Monoclinic MgSn2GeO4 from first principles

The starting structure is that of SnO (Cmce), with 1/4 of the Sn replaced by Mg and 1/4 of the Sn replaced by Ge in one ordered arrangement.

Structure relaxed by rev-vdW-DF2 in the program VASP. Also run on that structure: G0W0@PBE (VASP) and GLLB-SC (GPAW).

Computing times, on virtual CPUs of a shared server
Method | k-points | One run
rev-vdW-DF2 (VASP) | 7×7×3 | not given
GLLB-SC (GPAW) | 7×7×3 | 2.4 min on 2 CPUs
HSE06@PBE (GPAW) | 4×4×2 | 2.4 min on 4 CPUs
G0W0@PBE (VASP) | 3×3×1 | not given
One run is the wall time to compute the 8-atom cell from scratch, at fixed geometry with those k-points, plus any analysis of its bands, orbitals and charges, which differs between methods.

A machine-learned potential finds that this structure, once disturbed, distorts and gains at least 20 meV per atom. The G0W0@PBE k-mesh misses a band edge, which was reached by a step of 0.19 eV along the rev-vdW-DF2 bands. In rev-vdW-DF2, the valence edge lies off the points of symmetry and was only roughly located, which at times puts the hole mass 10% or more off.

data_MgSn2GeO4
_symmetry_space_group_name_H-M 'Cm'
_symmetry_Int_Tables_number 8
_cell_length_a 5.446
_cell_length_b 5.428
_cell_length_c 9.525
_cell_angle_alpha 90
_cell_angle_beta 105.1
_cell_angle_gamma 90
loop_
_atom_site_label
_atom_site_fract_x
_atom_site_fract_y
_atom_site_fract_z
O1 0.1053 0.2616 0.2392
O2 0.3668 0.2502 0.7469
Mg1 0.0897 0 0.6871
Ge1 0.3691 0 0.1206
Sn1 0.6709 0 0.8646
Sn2 0.9261 0 0.3555

Mg has 4 O at 2.00 Å; Sn has 4 O at 2.18 to 2.22 Å; Ge has 4 O at 1.96 to 2.49 Å.

Band gap (eV): rev-vdW-DF2 gives 1.53, G0W0@PBE gives 2.49, GLLB-SC gives 3.06
Formation energy (eV/atom): rev-vdW-DF2 gives −1.652
Volume per atom (Å³): rev-vdW-DF2 gives 16.99
Harmonic-mean electron mass (m_e): rev-vdW-DF2 gives 0.446, GLLB-SC gives 0.663
Harmonic-mean hole mass (m_e): rev-vdW-DF2 gives 1.47, GLLB-SC gives 1.39

In rev-vdW-DF2 the gap is indirect; the valence edge is mainly O p and Sn s.